Relaxed structures: Ru4SiGe

In Ru4SiGe, every Ge atom was replaced by Pd or Pb. Each began in the structure of Ru4SiGe, and the atoms and the lattice relaxed within its symmetry.

Ru4SiPd (P-6m2), held on the lattice of Ru4SiGe, spin-polarized, relaxed in PBE (VASP):
{"group": "P-6m2", "cell": {"a": 4.254, "c": 5.3}, "sites": [["Pd", "1f", "2/3", "1/3", 0.5], ["Ru", "1b", 0, 0, 0.5], ["Ru", "1e", "2/3", "1/3", 0], ["Ru", "2h", "1/3", "2/3", 0.2531], ["Si", "1a", 0, 0, 0]]}
